Relaxed structures from a DFT study of Rh on C's site in C (Fd-3m)

They can include metastable forms and reference structures, such as a clean host or a free molecule. Learned potentials proposed many of the starting structures, and made any amorphous part.

A periodic cell (C127Rh, net moment 1 μB), relaxed in DD-RSH-CAM:
128
Lattice="7.1195 -7.1195 0 7.1195 0 7.1195 0 -7.1195 7.1195" pbc="T T T"
C 4.88 -3.988 1.331
C 3.14 -2.254 1.337
C 6.545 -5.662 1.458
C 1.48 -0.653 1.543
C 4 -4.895 2.223
C 2.225 -3.128 2.229
C 7.577 -8.511 2.28
C 5.758 -6.664 2.251
C 6.676 -7.569 3.126
C 4.88 -5.788 3.13
C 8.452 -5.792 3.125
C 3.118 -4.008 3.109
C 6.674 -3.986 3.131
C 1.329 -2.26 3.148
C 4.898 -2.225 3.112
C 3.141 -0.449 3.142
C 7.566 -10.234 4.002
C 5.78 -8.455 4.008
C 9.345 -8.461 4.016
C 4.006 -6.672 3.997
C 7.561 -6.678 4.01
C 2.226 -4.889 3.989
C 5.782 -4.894 4.009
C 4.005 -3.115 4.003
C 6.674 -9.343 4.894
C 4.892 -7.564 4.895
C 8.455 -7.566 4.899
C 3.141 -5.782 4.862
C 6.674 -5.786 4.897
C 10.235 -5.786 4.895
C 1.33 -3.97 4.856
C 4.898 -4.005 4.893
C 8.454 -4.007 4.895
C 3.117 -2.222 4.896
C 6.674 -2.244 4.873
C 4.88 -0.443 4.875
C 7.577 -11.958 5.725
C 2.253 -6.647 5.734
C 5.78 -10.23 5.782
C 9.345 -10.221 5.776
C 3.997 -8.452 5.785
C 7.561 -8.453 5.785
C 11.12 -8.455 5.782
C 5.781 -6.675 5.785
C 9.342 -6.675 5.785
C 4.012 -4.89 5.777
C 7.562 -4.897 5.784
C 5.782 -3.122 5.781
C 1.484 -5.575 6.46
C 6.545 -0.569 6.548
C 6.677 -11.112 6.668
C 4.892 -9.342 6.673
C 8.455 -9.339 6.672
C 3.111 -7.558 6.678
C 6.673 -7.564 6.673
C 10.234 -7.564 6.673
C 4.895 -5.785 6.672
C 8.454 -5.786 6.673
C 12.011 -5.788 6.675
C 3.141 -3.976 6.668
C 6.674 -4.009 6.674
C 10.234 -4.008 6.674
C 4.88 -2.242 6.674
C 8.452 -2.236 6.679
C 9.371 -11.968 7.535
Rh 7.671 -13.793 7.561
C 5.759 -11.988 7.572
C 4.006 -10.239 7.565
C 7.561 -10.228 7.559
C 11.126 -10.23 7.559
C 2.251 -8.5 7.589
C 5.781 -8.453 7.562
C 9.342 -8.452 7.562
C 12.879 -8.482 7.552
C 4 -6.675 7.562
C 7.562 -6.675 7.562
C 11.121 -6.675 7.562
C 5.781 -4.897 7.563
C 9.342 -4.897 7.562
C 7.561 -3.122 7.565
C 8.452 -11.114 8.445
C 12.011 -7.562 8.45
C 3.111 -5.792 8.446
C 6.674 -9.341 8.451
C 10.234 -9.342 8.451
C 4.895 -7.565 8.452
C 8.454 -7.564 8.451
C 6.673 -5.786 8.451
C 10.234 -5.786 8.451
C 4.892 -4.008 8.451
C 8.455 -4.011 8.453
C 6.677 -2.238 8.457
C 11.116 -12.017 9.34
C 5.782 -10.228 9.343
C 9.341 -10.232 9.34
C 12.899 -10.24 9.342
C 4.012 -8.459 9.347
C 7.562 -8.453 9.34
C 11.122 -8.453 9.341
C 5.781 -6.675 9.34
C 9.342 -6.675 9.339
C 7.561 -4.897 9.34
C 9.372 -13.822 9.39
C 7.553 -11.988 9.369
C 10.23 -11.126 10.231
C 8.454 -9.343 10.23
C 12.013 -9.345 10.232
C 6.674 -7.563 10.227
C 10.235 -7.564 10.229
C 4.892 -5.785 10.229
C 8.455 -5.784 10.226
C 6.674 -4.006 10.23
C 11.126 -13.797 11.127
C 9.341 -12.017 11.125
C 12.899 -12.014 11.117
C 7.563 -10.235 11.122
C 11.119 -10.235 11.122
C 5.782 -8.456 11.115
C 9.341 -8.453 11.119
C 7.561 -6.672 11.114
C 12.013 -11.124 12.012
C 10.23 -9.344 12.013
C 8.453 -7.558 12
C 6.677 -5.78 11.998
C 12.878 -13.805 12.874
C 11.122 -12.016 12.903
C 9.341 -10.238 12.904
C 7.553 -8.481 12.875

A periodic cell (C127Rh, charge -1), relaxed in DD-RSH-CAM:
128
Lattice="7.1195 -7.1195 0 7.1195 0 7.1195 0 -7.1195 7.1195" pbc="T T T"
C 4.889 -3.997 1.325
C 3.14 -2.26 1.337
C 6.583 -5.699 1.422
C 1.464 -0.704 1.597
C 5.773 -6.666 2.24
C 4.006 -4.898 2.22
C 2.223 -3.133 2.232
C 7.574 -8.533 2.303
C 6.674 -7.576 3.128
C 4.89 -5.793 3.121
C 8.451 -5.795 3.127
C 3.12 -4.011 3.106
C 6.678 -3.991 3.127
C 4.899 -2.226 3.113
C 3.141 -0.449 3.149
C 1.322 -2.273 3.161
C 7.565 -10.234 4.002
C 5.775 -8.454 4.011
C 9.343 -8.464 4.021
C 4.01 -6.669 3.992
C 7.558 -6.68 4.011
C 2.224 -4.885 3.983
C 5.783 -4.895 4.006
C 4.005 -3.115 4.002
C 1.323 -3.956 4.843
C 6.671 -9.343 4.895
C 4.885 -7.564 4.897
C 8.453 -7.566 4.901
C 3.141 -5.781 4.856
C 6.672 -5.788 4.897
C 10.235 -5.786 4.897
C 4.9 -4.004 4.892
C 8.453 -4.008 4.896
C 3.12 -2.219 4.898
C 6.678 -2.239 4.878
C 4.889 -0.438 4.884
C 7.574 -11.936 5.702
C 2.241 -6.631 5.72
C 5.776 -10.227 5.783
C 9.344 -10.216 5.772
C 7.558 -8.452 5.785
C 11.126 -8.452 5.785
C 3.985 -8.449 5.789
C 5.775 -6.675 5.785
C 9.342 -6.676 5.786
C 4.01 -4.888 5.775
C 7.559 -4.898 5.785
C 5.784 -3.118 5.783
C 1.467 -5.524 6.405
C 6.582 -0.532 6.583
C 6.675 -11.111 6.661
C 4.886 -9.34 6.673
C 8.454 -9.337 6.671
C 3.092 -7.553 6.683
C 6.668 -7.564 6.673
C 10.236 -7.563 6.675
C 4.887 -5.785 6.672
C 8.453 -5.786 6.674
C 12.019 -5.787 6.674
C 3.14 -3.971 6.668
C 6.672 -4.009 6.676
C 10.235 -4.009 6.674
C 4.89 -2.233 6.679
C 8.45 -2.237 6.682
C 9.36 -11.955 7.518
Rh 7.807 -13.793 7.561
C 5.774 -11.999 7.571
C 4.009 -10.244 7.568
C 7.558 -10.227 7.557
C 11.128 -10.225 7.556
C 2.24 -8.514 7.606
C 5.776 -8.452 7.562
C 9.342 -8.451 7.561
C 12.893 -8.47 7.553
C 3.988 -6.675 7.562
C 7.558 -6.675 7.562
C 11.127 -6.675 7.562
C 5.776 -4.898 7.562
C 9.342 -4.899 7.563
C 7.558 -3.122 7.568
C 8.45 -11.113 8.442
C 6.671 -9.341 8.45
C 3.092 -5.796 8.441
C 10.237 -5.787 8.45
C 10.235 -9.341 8.45
C 4.888 -7.565 8.452
C 8.454 -7.563 8.45
C 12.019 -7.563 8.45
C 6.669 -5.786 8.451
C 4.885 -4.009 8.451
C 8.453 -4.013 8.453
C 6.674 -2.239 8.464
C 11.104 -12.021 9.336
C 5.783 -10.232 9.342
C 9.337 -10.23 9.338
C 12.895 -10.243 9.341
C 4.01 -8.461 9.349
C 7.56 -8.452 9.339
C 11.123 -8.452 9.339
C 5.776 -6.675 9.339
C 9.342 -6.674 9.338
C 7.558 -4.897 9.339
C 9.36 -13.838 9.404
C 7.552 -11.996 9.362
C 10.224 -11.126 10.23
C 8.452 -9.342 10.229
C 12.01 -9.346 10.233
C 6.672 -7.562 10.228
C 10.235 -7.563 10.228
C 4.885 -5.786 10.228
C 8.454 -5.783 10.224
C 6.67 -4.006 10.23
C 11.129 -13.8 11.133
C 9.338 -12.018 11.127
C 12.895 -12.015 11.113
C 7.562 -10.235 11.122
C 11.114 -10.235 11.122
C 5.783 -8.455 11.119
C 9.338 -8.451 11.117
C 7.558 -6.669 11.113
C 12.01 -11.123 12.01
C 10.225 -9.343 12.014
C 8.451 -7.555 11.998
C 6.674 -5.774 11.996
C 12.892 -13.804 12.884
C 11.124 -12.017 12.905
C 9.338 -10.239 12.906
C 7.552 -8.473 12.882

A periodic cell (C127Rh, charge -3, net moment 2 μB), relaxed in DD-RSH-CAM:
128
Lattice="7.1195 -7.1195 0 7.1195 0 7.1195 0 -7.1195 7.1195" pbc="T T T"
C 4.877 -3.988 1.323
C 3.138 -2.253 1.325
C 6.526 -5.65 1.473
C 1.511 -0.678 1.57
C 5.764 -6.65 2.243
C 3.999 -4.895 2.223
C 2.222 -3.124 2.227
C 7.584 -8.496 2.265
C 6.677 -7.566 3.111
C 4.876 -5.795 3.131
C 8.453 -5.788 3.116
C 3.112 -4.009 3.108
C 6.682 -3.985 3.132
C 1.321 -2.26 3.147
C 4.896 -2.223 3.11
C 3.139 -0.438 3.141
C 7.575 -10.234 4.002
C 5.785 -8.451 4.005
C 9.342 -8.459 4.012
C 4.006 -6.669 3.995
C 7.561 -6.676 4.002
C 2.222 -4.891 3.993
C 5.78 -4.894 4.007
C 4.001 -3.115 4.003
C 6.676 -9.345 4.892
C 4.893 -7.565 4.892
C 8.452 -7.564 4.896
C 3.14 -5.793 4.863
C 6.674 -5.786 4.893
C 10.237 -5.786 4.894
C 1.321 -3.969 4.857
C 4.896 -4.007 4.895
C 8.456 -4.005 4.893
C 3.112 -2.221 4.897
C 6.682 -2.245 4.873
C 4.876 -0.435 4.874
C 7.585 -11.973 5.74
C 2.244 -6.643 5.742
C 5.786 -10.233 5.786
C 9.341 -10.225 5.778
C 7.561 -8.454 5.784
C 11.118 -8.454 5.782
C 4 -8.449 5.788
C 5.78 -6.674 5.783
C 9.342 -6.675 5.783
C 4.006 -4.892 5.779
C 7.562 -4.896 5.783
C 5.78 -3.119 5.781
C 1.515 -5.549 6.432
C 6.526 -0.582 6.533
C 6.678 -11.127 6.671
C 4.893 -9.345 6.672
C 8.452 -9.341 6.673
C 3.103 -7.562 6.675
C 6.671 -7.565 6.672
C 10.234 -7.564 6.674
C 4.891 -5.786 6.673
C 8.454 -5.784 6.672
C 12.019 -5.789 6.676
C 3.139 -3.977 6.68
C 6.674 -4.006 6.673
C 10.237 -4.007 6.673
C 4.877 -2.242 6.682
C 8.453 -2.227 6.675
C 9.364 -11.976 7.531
C 12.884 -8.473 7.537
Rh 7.711 -13.792 7.56
C 5.764 -11.996 7.588
C 4.006 -10.242 7.568
C 7.561 -10.236 7.561
C 11.126 -10.227 7.557
C 2.244 -8.493 7.594
C 5.78 -8.454 7.563
C 9.341 -8.454 7.562
C 3.993 -6.675 7.562
C 7.561 -6.675 7.562
C 11.125 -6.675 7.562
C 5.78 -4.896 7.561
C 9.341 -4.896 7.563
C 7.561 -3.114 7.563
C 8.454 -11.123 8.449
C 12.019 -7.561 8.449
C 3.103 -5.788 8.449
C 6.674 -9.344 8.451
C 10.237 -9.343 8.451
C 4.891 -7.564 8.451
C 8.454 -7.565 8.453
C 6.671 -5.785 8.452
C 10.234 -5.786 8.451
C 4.893 -4.005 8.453
C 8.452 -4.008 8.451
C 6.678 -2.223 8.453
C 11.119 -12.02 9.336
C 5.78 -10.231 9.344
C 9.338 -10.234 9.337
C 12.905 -10.236 9.338
C 4.006 -8.458 9.346
C 7.562 -8.454 9.342
C 11.126 -8.45 9.337
C 5.78 -6.676 9.341
C 9.341 -6.674 9.341
C 7.561 -4.896 9.341
C 9.363 -13.826 9.381
C 7.538 -11.994 9.364
C 10.232 -11.126 10.231
C 8.456 -9.344 10.232
C 12.016 -9.344 10.231
C 6.674 -7.564 10.231
C 10.237 -7.564 10.23
C 4.893 -5.784 10.232
C 8.452 -5.786 10.229
C 6.676 -4.004 10.232
C 11.126 -13.8 11.129
C 9.338 -12.019 11.123
C 12.905 -12.018 11.12
C 7.563 -10.235 11.122
C 11.121 -10.235 11.122
C 5.78 -8.456 11.118
C 9.338 -8.45 11.121
C 7.562 -6.674 11.122
C 12.016 -11.125 12.013
C 10.232 -9.344 12.013
C 8.454 -7.562 12.009
C 6.678 -5.784 12.013
C 12.883 -13.819 12.882
C 11.126 -12.019 12.907
C 9.338 -10.235 12.907
C 7.538 -8.475 12.88

A periodic cell (C127Rh, charge -2, net moment 1 μB), relaxed in DD-RSH-CAM:
128
Lattice="7.1195 -7.1195 0 7.1195 0 7.1195 0 -7.1195 7.1195" pbc="T T T"
C 4.881 -3.993 1.324
C 3.141 -2.257 1.329
C 6.542 -5.693 1.432
C 1.515 -0.693 1.587
C 5.759 -6.661 2.242
C 4 -4.896 2.223
C 2.223 -3.127 2.229
C 7.583 -8.508 2.278
C 6.676 -7.571 3.117
C 4.881 -5.795 3.126
C 8.453 -5.793 3.116
C 3.113 -4.01 3.108
C 6.677 -3.993 3.126
C 4.897 -2.224 3.111
C 3.142 -0.441 3.146
C 1.321 -2.264 3.152
C 7.571 -10.234 4.002
C 5.782 -8.454 4.006
C 9.343 -8.46 4.015
C 4.01 -6.67 3.992
C 7.56 -6.678 4.004
C 2.223 -4.889 3.99
C 5.78 -4.895 4.006
C 4.002 -3.115 4.002
C 6.674 -9.345 4.893
C 4.892 -7.565 4.893
C 8.452 -7.565 4.897
C 3.142 -5.789 4.859
C 6.673 -5.787 4.894
C 10.234 -5.786 4.894
C 1.321 -3.966 4.853
C 4.897 -4.006 4.893
C 8.454 -4.005 4.894
C 3.113 -2.221 4.897
C 6.677 -2.238 4.879
C 4.88 -0.435 4.878
C 7.583 -11.961 5.727
C 2.252 -6.641 5.734
C 5.782 -10.233 5.784
C 9.342 -10.223 5.776
C 7.56 -8.454 5.784
C 11.12 -8.454 5.782
C 3.998 -8.45 5.787
C 5.779 -6.674 5.784
C 9.34 -6.675 5.784
C 4.008 -4.891 5.777
C 7.56 -4.895 5.783
C 5.78 -3.118 5.783
C 1.516 -5.536 6.417
C 6.542 -0.537 6.573
C 6.677 -11.123 6.667
C 4.892 -9.345 6.672
C 8.452 -9.341 6.672
C 3.105 -7.562 6.675
C 6.671 -7.565 6.672
C 10.232 -7.564 6.673
C 4.891 -5.785 6.673
C 8.453 -5.785 6.672
C 12.01 -5.787 6.673
C 3.141 -3.973 6.676
C 6.673 -4.005 6.674
C 10.233 -4.006 6.673
C 4.881 -2.237 6.681
C 8.452 -2.226 6.681
C 9.371 -11.969 7.527
C 12.88 -8.47 7.547
Rh 7.752 -13.794 7.561
C 5.761 -11.999 7.577
C 4.009 -10.244 7.567
C 7.56 -10.235 7.559
C 11.128 -10.225 7.557
C 2.251 -8.5 7.597
C 5.779 -8.454 7.562
C 9.34 -8.454 7.562
C 3.994 -6.675 7.562
C 7.559 -6.675 7.562
C 11.12 -6.675 7.562
C 5.779 -4.896 7.562
C 9.34 -4.896 7.563
C 7.56 -3.115 7.565
C 8.452 -11.124 8.444
C 3.105 -5.788 8.449
C 6.673 -9.344 8.45
C 10.233 -9.344 8.451
C 4.892 -7.564 8.452
C 8.453 -7.565 8.452
C 12.01 -7.563 8.451
C 6.671 -5.785 8.452
C 10.232 -5.786 8.451
C 4.892 -4.004 8.453
C 8.452 -4.009 8.452
C 6.677 -2.226 8.458
C 11.118 -12.019 9.337
C 5.78 -10.232 9.342
C 9.336 -10.235 9.338
C 12.902 -10.236 9.34
C 4.008 -8.459 9.347
C 7.56 -8.454 9.341
C 11.119 -8.453 9.34
C 5.779 -6.675 9.341
C 9.34 -6.675 9.341
C 7.56 -4.896 9.34
C 9.372 -13.828 9.39
C 7.543 -12.002 9.357
C 10.229 -11.126 10.23
C 8.454 -9.344 10.231
C 12.012 -9.345 10.232
C 6.673 -7.563 10.231
C 10.234 -7.564 10.23
C 4.892 -5.784 10.232
C 8.452 -5.785 10.227
C 6.674 -4.004 10.232
C 11.129 -13.799 11.132
C 9.337 -12.018 11.123
C 12.902 -12.016 11.118
C 7.558 -10.235 11.122
C 11.117 -10.235 11.122
C 5.78 -8.454 11.118
C 9.337 -8.451 11.121
C 7.56 -6.672 11.12
C 12.012 -11.125 12.012
C 10.229 -9.343 12.014
C 8.453 -7.557 12.008
C 6.677 -5.779 12.008
C 12.879 -13.808 12.883
C 11.119 -12.016 12.904
C 9.336 -10.234 12.906
C 7.543 -8.467 12.887

A periodic cell (C127Rh, charge -1, net moment 2 μB), relaxed in DD-RSH-CAM:
128
Lattice="7.1195 -7.1195 0 7.1195 0 7.1195 0 -7.1195 7.1195" pbc="T T T"
C 4.873 -3.985 1.326
C 3.144 -2.253 1.329
C 6.507 -5.663 1.458
C 1.525 -0.641 1.533
C 3.996 -4.894 2.224
C 2.226 -3.124 2.226
C 7.589 -8.493 2.263
C 5.745 -6.661 2.251
C 6.678 -7.566 3.115
C 4.872 -5.792 3.133
C 8.453 -5.793 3.114
C 3.114 -4.007 3.11
C 6.674 -3.99 3.128
C 1.329 -2.253 3.141
C 4.899 -2.225 3.112
C 3.145 -0.441 3.142
C 7.571 -10.235 4.002
C 5.785 -8.454 4.003
C 9.346 -8.458 4.012
C 4.006 -6.672 3.998
C 7.562 -6.676 4.003
C 2.226 -4.891 3.993
C 5.779 -4.895 4.007
C 4.003 -3.115 4.002
C 6.676 -9.345 4.892
C 4.897 -7.565 4.892
C 8.454 -7.565 4.895
C 3.145 -5.789 4.863
C 6.675 -5.785 4.893
C 10.232 -5.785 4.892
C 1.329 -3.977 4.864
C 4.899 -4.005 4.893
C 8.453 -4.005 4.893
C 3.114 -2.223 4.895
C 6.674 -2.24 4.877
C 4.872 -0.438 4.872
C 7.589 -11.976 5.742
C 2.265 -6.649 5.742
C 5.785 -10.235 5.783
C 9.345 -10.226 5.779
C 4.006 -8.453 5.784
C 7.562 -8.454 5.783
C 11.115 -8.456 5.781
C 5.784 -6.675 5.783
C 9.34 -6.675 5.783
C 4.014 -4.891 5.778
C 7.562 -4.895 5.783
C 5.78 -3.119 5.783
C 1.525 -5.589 6.472
C 6.507 -0.567 6.547
C 6.679 -11.124 6.672
C 4.897 -9.346 6.672
C 8.454 -9.343 6.672
C 3.123 -7.563 6.674
C 6.675 -7.565 6.672
C 10.23 -7.565 6.673
C 4.899 -5.785 6.672
C 8.453 -5.785 6.672
C 12.001 -5.785 6.672
C 3.144 -3.977 6.675
C 6.675 -4.005 6.673
C 10.232 -4.004 6.673
C 4.873 -2.245 6.679
C 8.453 -2.225 6.68
C 9.384 -11.976 7.536
C 12.865 -8.48 7.548
Rh 7.633 -13.794 7.562
C 5.746 -11.989 7.576
C 4.006 -10.239 7.565
C 7.562 -10.235 7.561
C 11.125 -10.23 7.559
C 2.265 -8.492 7.588
C 5.785 -8.455 7.562
C 9.34 -8.455 7.562
C 4.008 -6.675 7.562
C 7.562 -6.675 7.562
C 11.115 -6.675 7.562
C 5.784 -4.895 7.562
C 9.34 -4.895 7.562
C 7.562 -3.115 7.564
C 8.453 -11.124 8.444
C 6.675 -9.344 8.451
C 10.232 -9.346 8.452
C 4.899 -7.565 8.452
C 8.453 -7.565 8.452
C 12.001 -7.565 8.452
C 3.123 -5.787 8.45
C 6.675 -5.784 8.452
C 10.23 -5.785 8.452
C 4.897 -4.004 8.453
C 8.454 -4.007 8.453
C 6.679 -2.226 8.453
C 11.125 -12.016 9.34
C 5.779 -10.23 9.342
C 9.338 -10.237 9.34
C 12.905 -10.234 9.341
C 4.014 -8.458 9.346
C 7.562 -8.454 9.341
C 11.116 -8.455 9.342
C 5.784 -6.675 9.342
C 9.34 -6.675 9.342
C 7.562 -4.895 9.341
C 9.385 -13.82 9.382
C 7.543 -11.998 9.36
C 10.232 -11.126 10.23
C 8.453 -9.345 10.232
C 12.014 -9.344 10.232
C 6.675 -7.564 10.231
C 10.232 -7.564 10.233
C 4.897 -5.784 10.233
C 8.454 -5.784 10.229
C 6.676 -4.004 10.232
C 11.126 -13.797 11.126
C 9.338 -12.016 11.121
C 12.905 -12.015 11.121
C 7.559 -10.235 11.122
C 11.12 -10.234 11.122
C 5.779 -8.454 11.117
C 9.338 -8.453 11.123
C 7.562 -6.673 11.121
C 12.014 -11.125 12.012
C 10.232 -9.343 12.014
C 8.453 -7.557 12.01
C 6.679 -5.784 12.009
C 12.864 -13.808 12.874
C 11.116 -12.014 12.902
C 9.338 -10.232 12.904
C 7.543 -8.471 12.884

A periodic cell (C127Rh, atomic moments summing to 0.8 μB), relaxed in r2SCAN:
128
Lattice="7.1195 -7.1195 0 7.1195 0 7.1195 0 -7.1195 7.1195" pbc="T T T"
C 4.869 -3.973 1.34
C 3.13 -2.24 1.336
C 1.466 -0.565 1.461
C 6.507 -5.57 1.562
C 3.995 -4.891 2.232
C 2.225 -3.121 2.231
C 7.584 -8.486 2.261
C 5.749 -6.653 2.279
C 6.68 -7.561 3.131
C 8.458 -5.782 3.133
C 3.115 -4.005 3.117
C 1.334 -2.244 3.137
C 4.894 -2.221 3.113
C 3.131 -0.443 3.134
C 4.867 -5.784 3.151
C 6.682 -3.97 3.153
C 7.568 -10.235 4.007
C 5.786 -8.454 4.011
C 9.345 -8.458 4.014
C 3.999 -6.672 4.013
C 7.566 -6.673 4.015
C 2.225 -4.892 4
C 5.78 -4.889 4.022
C 4.003 -3.115 4.007
C 6.678 -9.345 4.898
C 4.897 -7.564 4.9
C 8.458 -7.564 4.901
C 3.131 -5.787 4.88
C 6.676 -5.784 4.903
C 10.24 -5.786 4.899
C 1.334 -3.986 4.877
C 4.894 -4.009 4.901
C 8.46 -4.007 4.9
C 6.682 -2.259 4.862
C 3.115 -2.225 4.897
C 4.868 -0.446 4.864
C 7.584 -11.984 5.753
C 5.786 -10.233 5.788
C 9.344 -10.228 5.783
C 4.006 -8.454 5.789
C 7.565 -8.454 5.788
C 11.115 -8.458 5.782
C 2.25 -6.663 5.758
C 5.785 -6.675 5.79
C 9.346 -6.675 5.789
C 4.007 -4.896 5.786
C 7.566 -4.897 5.79
C 5.781 -3.128 5.78
C 1.467 -5.667 6.549
C 6.517 -0.654 6.459
C 6.681 -11.115 6.681
C 4.898 -9.343 6.678
C 8.457 -9.341 6.678
C 3.121 -7.563 6.678
C 6.678 -7.565 6.677
C 10.236 -7.565 6.677
C 4.898 -5.785 6.678
C 8.458 -5.786 6.678
C 12.017 -5.791 6.682
C 3.13 -3.99 6.677
C 6.676 -4.01 6.676
C 10.24 -4.007 6.678
C 4.87 -2.255 6.674
C 8.457 -2.237 6.674
C 12.873 -8.499 7.543
Rh 7.441 -13.789 7.571
C 5.751 -11.968 7.59
C 9.367 -11.991 7.554
C 3.999 -10.229 7.57
C 7.566 -10.229 7.569
C 11.119 -10.24 7.563
C 2.248 -8.479 7.579
C 5.785 -8.453 7.566
C 9.346 -8.453 7.567
C 4.006 -6.675 7.566
C 7.565 -6.675 7.567
C 11.126 -6.675 7.567
C 5.785 -4.897 7.567
C 9.346 -4.897 7.566
C 7.566 -3.121 7.564
C 8.457 -11.113 8.459
C 6.676 -9.34 8.457
C 10.24 -9.343 8.455
C 4.898 -7.564 8.456
C 8.458 -7.564 8.455
C 12.016 -7.559 8.452
C 3.121 -5.788 8.455
C 6.678 -5.785 8.457
C 10.236 -5.785 8.457
C 4.898 -4.007 8.455
C 8.458 -4.008 8.456
C 6.682 -2.234 8.452
C 11.125 -12.016 9.344
C 9.348 -10.23 9.345
C 12.906 -10.236 9.344
C 4.007 -8.454 9.347
C 7.566 -8.453 9.344
C 11.129 -8.453 9.344
C 5.785 -6.675 9.344
C 9.346 -6.675 9.344
C 7.566 -4.896 9.345
C 9.369 -13.807 9.374
C 7.555 -11.961 9.403
C 5.781 -10.221 9.353
C 10.239 -11.126 10.236
C 8.46 -9.343 10.233
C 12.02 -9.344 10.235
C 6.676 -7.566 10.23
C 10.24 -7.563 10.234
C 4.897 -5.785 10.234
C 8.457 -5.786 10.232
C 6.678 -4.005 10.235
C 11.119 -13.797 11.12
C 9.348 -12.014 11.133
C 12.905 -12.015 11.123
C 7.57 -10.234 11.127
C 11.126 -10.234 11.126
C 5.781 -8.461 11.112
C 9.348 -8.455 11.119
C 7.566 -6.678 11.118
C 12.02 -11.125 12.017
C 10.239 -9.344 12.017
C 8.459 -7.568 12
C 6.68 -5.789 12.003
C 12.87 -13.817 12.856
C 11.129 -12.016 12.908
C 9.348 -10.239 12.907
C 7.555 -8.507 12.851
